Relaxed structures: ThB12

Films of ThB12 with (001) faces were cut to different thicknesses. Each has the bulk's composition, and bare surfaces. The in-plane lattice was held at the bulk's, and all atoms relaxed.

ThB12 (Fm-3m), relaxed in r2SCAN:
{"group": "Fm-3m", "cell": {"a": 7.598}, "sites": [["B", "48i", 0, 0.1687, 0.3313], ["Th", "4a", 0, 0, 0]]}

ThB12 (Fm-3m), relaxed in PBEsol:
{"group": "Fm-3m", "cell": {"a": 7.56}, "sites": [["B", "48i", 0, 0.1686, 0.3314], ["Th", "4a", 0, 0, 0]]}

The (001) surface of ThB12 (Fm-3m), 3.8 Å film, relaxed in r2SCAN:
13
Lattice="5.3729 0 0 0 5.3729 0 0 0 15.5492" pbc="T T F"
B 0.865 0.865 6.783
B 4.508 0.865 6.783
B 0.865 4.508 6.783
B 4.508 4.508 6.783
B 1.91 0 7.775
B 3.463 0 7.775
B 0 1.91 7.775
Th 2.686 2.686 7.775
B 0 3.463 7.775
B 0.865 0.865 8.766
B 4.508 0.865 8.766
B 0.865 4.508 8.766
B 4.508 4.508 8.766

The (001) surface of ThB12 (Fm-3m), 3.8 Å film, relaxed in PBEsol:
13
Lattice="5.3457 0 0 0 5.3457 0 0 0 15.5492" pbc="T T F"
B 0.865 0.865 6.779
B 4.48 0.865 6.779
B 0.865 4.48 6.779
B 4.48 4.48 6.779
B 1.899 0 7.775
B 3.447 0 7.775
B 0 1.899 7.775
Th 2.673 2.673 7.775
B 0 3.447 7.775
B 0.865 0.865 8.77
B 4.48 0.865 8.77
B 0.865 4.48 8.77
B 4.48 4.48 8.77

The (001) surface of ThB12 (Fm-3m), 7.6 Å film, relaxed in r2SCAN:
26
Lattice="5.3729 0 0 0 5.3729 0 0 0 19.3292" pbc="T T F"
B 0.832 0.832 6.715
B 4.54 0.832 6.715
B 0.832 4.54 6.715
B 4.54 4.54 6.715
Th 2.686 2.686 7.717
B 1.854 0 7.819
B 3.518 0 7.819
B 0 1.854 7.819
B 0 3.518 7.819
B 0.902 0.902 9.089
B 4.471 0.902 9.089
B 0.902 4.471 9.089
B 4.471 4.471 9.089
B 1.785 1.785 10.24
B 3.588 1.785 10.24
B 1.785 3.588 10.24
B 3.588 3.588 10.24
B 2.686 0.832 11.511
B 0.832 2.686 11.511
B 4.541 2.686 11.511
B 2.686 4.541 11.511
Th 0 0 11.612
B 1.854 1.854 12.614
B 3.519 1.854 12.614
B 1.854 3.519 12.614
B 3.519 3.519 12.614

The (001) surface of ThB12 (Fm-3m), 7.6 Å film, relaxed in PBEsol:
26
Lattice="5.3457 0 0 0 5.3457 0 0 0 19.3292" pbc="T T F"
B 0.833 0.833 6.711
B 4.512 0.833 6.711
B 0.833 4.512 6.711
B 4.512 4.512 6.711
B 1.843 0 7.825
B 3.503 0 7.825
B 0 1.843 7.825
Th 2.673 2.673 7.755
B 0 3.503 7.825
B 0.898 0.898 9.084
B 4.448 0.898 9.084
B 0.898 4.448 9.084
B 4.448 4.448 9.084
B 1.775 1.775 10.245
B 3.571 1.775 10.245
B 1.775 3.571 10.245
B 3.571 3.571 10.245
B 2.673 0.83 11.504
B 0.83 2.673 11.504
B 4.516 2.673 11.504
B 2.673 4.516 11.504
Th 0 0 11.575
B 1.839 1.839 12.618
B 3.506 1.839 12.618
B 1.839 3.506 12.618
B 3.506 3.506 12.618

The (001) surface of ThB12 (Fm-3m), 11.3 Å film, relaxed in r2SCAN:
39
Lattice="5.3729 0 0 0 5.3729 0 0 0 23.1091" pbc="T T F"
B 0.831 0.831 6.72
B 4.542 0.831 6.72
B 0.831 4.542 6.72
B 4.542 4.542 6.72
Th 2.686 2.686 7.741
B 1.855 0 7.811
B 3.518 0 7.811
B 0 1.855 7.811
B 0 3.518 7.811
B 0.904 0.904 9.083
B 4.469 0.904 9.083
B 0.904 4.469 9.083
B 4.469 4.469 9.083
B 1.788 1.788 10.276
B 3.585 1.788 10.276
B 1.788 3.585 10.276
B 3.585 3.585 10.276
Th 0 0 11.555
B 2.686 0.868 11.555
B 0.868 2.686 11.555
B 4.504 2.686 11.555
B 2.686 4.504 11.555
B 1.788 1.788 12.833
B 3.585 1.788 12.833
B 1.788 3.585 12.833
B 3.585 3.585 12.833
B 0.904 0.904 14.026
B 4.469 0.904 14.026
B 0.904 4.469 14.026
B 4.469 4.469 14.026
B 1.855 0 15.298
B 3.518 0 15.298
B 0 1.855 15.298
B 0 3.518 15.298
Th 2.686 2.686 15.368
B 0.831 0.831 16.389
B 4.542 0.831 16.389
B 0.831 4.542 16.389
B 4.542 4.542 16.389

The (001) surface of ThB12 (Fm-3m), 11.3 Å film, relaxed in PBEsol:
39
Lattice="5.3457 0 0 0 5.3457 0 0 0 23.1091" pbc="T T F"
B 0.832 0.832 6.727
B 4.514 0.832 6.727
B 0.832 4.514 6.727
B 4.514 4.514 6.727
B 1.843 0 7.829
B 3.503 0 7.829
B 0 1.843 7.829
Th 2.673 2.673 7.78
B 0 3.503 7.829
B 0.899 0.899 9.089
B 4.447 0.899 9.089
B 0.899 4.447 9.089
B 4.447 4.447 9.089
B 1.778 1.778 10.283
B 3.568 1.778 10.283
B 1.778 3.568 10.283
B 3.568 3.568 10.283
Th 0 0 11.555
B 2.673 0.864 11.555
B 0.864 2.673 11.555
B 4.481 2.673 11.555
B 2.673 4.481 11.555
B 1.778 1.778 12.826
B 3.568 1.778 12.826
B 1.778 3.568 12.826
B 3.568 3.568 12.826
B 0.899 0.899 14.02
B 4.447 0.899 14.02
B 0.899 4.447 14.02
B 4.447 4.447 14.02
B 1.843 0 15.28
B 3.503 0 15.28
B 0 1.843 15.28
Th 2.673 2.673 15.329
B 0 3.503 15.28
B 0.832 0.832 16.382
B 4.514 0.832 16.382
B 0.832 4.514 16.382
B 4.514 4.514 16.382
